LiMgPdPb (F-43m)

LiMgPdPb was built from LiMgPtSb (F-43m) by replacing Sb by Pb, then replacing Pt by Pd.

How was it computed?
The geometry is from PBEsol (our DFT code, 420 eV cutoff) under symmetry constraints. Values from the hybrid HSE06 (our DFT code) and the machine-learned potential MACE-MPA-0 follow a separate relaxation.

Computing times, on virtual CPUs of a shared Intel Xeon server
Method | k-points | One run
PBEsol (our DFT code) | 11×11×11 | 58 s on 1 CPU
r2SCAN (our DFT code) | 11×11×11 | 99 s on 1 CPU
HSE06 (our DFT code) | 9×9×9 | 1.8 min on 4 CPUs
RPA@r2SCAN (VASP) | n/a | not given
MACE-MPA-0 | n/a | under 1 s on 1 CPU
One run is the wall time to compute the 4-atom cell from scratch, at fixed geometry with those k-points, plus any analysis of its bands, orbitals and charges, which differs between methods. The RPA's time for a cell covers about twenty starts of its program, on the primitive cell and several k-meshes, which count as one run.

The Fermi velocity is from interpolated bands, which at times puts it 10 to 20% too low. HSE06 tends to make a metal's bands too wide and its moments too large, so a GGA is often nearer to measurement. The density of states is a broadened average over interpolated bands, and can be 20% or more from the value at the Fermi level itself.

What does the calculation predict?
Property | Method and value
Formation energy (eV/atom) | PBEsol gives −0.452, HSE06 gives −0.548, MACE-MPA-0 gives −0.431
Volume per atom (Å³) | PBEsol gives 17.72, HSE06 gives 17.92, MACE-MPA-0 gives 18.34
Bulk modulus (GPa) | PBEsol gives 69, HSE06 gives 67, MACE-MPA-0 gives 56
Density of states at E_F (states/eV per atom) | PBEsol gives 0.27, HSE06 gives 0.23
Shear modulus (GPa) | PBEsol gives 29, HSE06 gives 30, MACE-MPA-0 gives 25
Debye temperature from elasticity (K) | PBEsol gives 244, HSE06 gives 246, MACE-MPA-0 gives 225
Highest phonon at Γ (cm⁻¹) | PBEsol gives 316, HSE06 gives 318, MACE-MPA-0 gives 286
Mean Fermi velocity (10⁵ m/s) | PBEsol gives 9.5, HSE06 gives 11.3

It has no band gap in PBEsol. It has none in HSE06 either.

What is known of its stability?
At 0 K, PBEsol finds no imaginary vibration at the zone centre. The RPA's numerical error is about 5 meV per atom in a crystal with a clear gap and 15 in one without, or at times three times that, so it doesn't resolve smaller differences. In RPA@r2SCAN (VASP), at the PBEsol geometry and so with some strain energy, this crystal's formation energy from the elements is −0.467 eV/atom.

Where are the atoms?
The crystal is cubic (F-43m). Its primitive cell in POSCAR format:
LiMgPdPb
1.0
0 3.2848 3.2848
3.2848 0 3.2848
3.2848 3.2848 0
Li Mg Pb Pd
1 1 1 1
Direct
0 0 0
0.75 0.75 0.75
0.25 0.25 0.25
0.5 0.5 0.5